Relaxed structures: Pb4SnSTe4

In Pb4SnSTe4, every Sn atom was replaced by Ge or Hg. Each began in the structure of Pb4SnSTe4, and the atoms and the lattice relaxed within its symmetry.

Pb4SnSTe4 (I4mm), unstable to distortion according to a learned potential, relaxed in PBEsol:
{"group": "I4mm", "cell": {"a": 4.472, "c": 31.495}, "sites": [["Pb", "2a", 0, 0, 0.1031], ["Pb", "2a", 0, 0, 0.4925], ["Pb", "2a", 0, 0, 0.6983], ["Pb", "2a", 0, 0, 0.8995], ["S", "2a", 0, 0, 0.3972], ["Sn", "2a", 0, 0, 0.3083], ["Te", "2a", 0, 0, 0.0002], ["Te", "2a", 0, 0, 0.2045], ["Te", "2a", 0, 0, 0.596], ["Te", "2a", 0, 0, 0.8004]]}

Pb4SnSTe4 (I4mm), unstable to distortion according to a learned potential, relaxed in r2SCAN+rVV10:
{"group": "I4mm", "cell": {"a": 4.508, "c": 31.874}, "sites": [["Pb", "2a", 0, 0, 0.1031], ["Pb", "2a", 0, 0, 0.4965], ["Pb", "2a", 0, 0, 0.7006], ["Pb", "2a", 0, 0, 0.8993], ["S", "2a", 0, 0, 0.3951], ["Sn", "2a", 0, 0, 0.3102], ["Te", "2a", 0, 0, 0.2014], ["Te", "2a", 0, 0, 0.5957], ["Te", "2a", 0, 0, 0.8001], ["Te", "2a", 0, 0, 0.998]]}

Pb4HgSTe4 (I4mm), unstable to distortion according to a learned potential, relaxed in PBEsol:
{"group": "I4mm", "cell": {"a": 4.407, "c": 31.697}, "sites": [["Hg", "2a", 0, 0, 0.3058], ["Pb", "2a", 0, 0, 0.1034], ["Pb", "2a", 0, 0, 0.4894], ["Pb", "2a", 0, 0, 0.6988], ["Pb", "2a", 0, 0, 0.8994], ["S", "2a", 0, 0, 0.4003], ["Te", "2a", 0, 0, 0.0008], ["Te", "2a", 0, 0, 0.2037], ["Te", "2a", 0, 0, 0.5976], ["Te", "2a", 0, 0, 0.8008]]}

Pb4HgSTe4 (I4mm), unstable to distortion according to a learned potential, relaxed in r2SCAN+rVV10:
{"group": "I4mm", "cell": {"a": 4.436, "c": 32.055}, "sites": [["Hg", "2a", 0, 0, 0.3034], ["Pb", "2a", 0, 0, 0.1024], ["Pb", "2a", 0, 0, 0.4892], ["Pb", "2a", 0, 0, 0.6993], ["Pb", "2a", 0, 0, 0.8993], ["S", "2a", 0, 0, 0.4019], ["Te", "2a", 0, 0, 0.0008], ["Te", "2a", 0, 0, 0.2028], ["Te", "2a", 0, 0, 0.5993], ["Te", "2a", 0, 0, 0.8016]]}
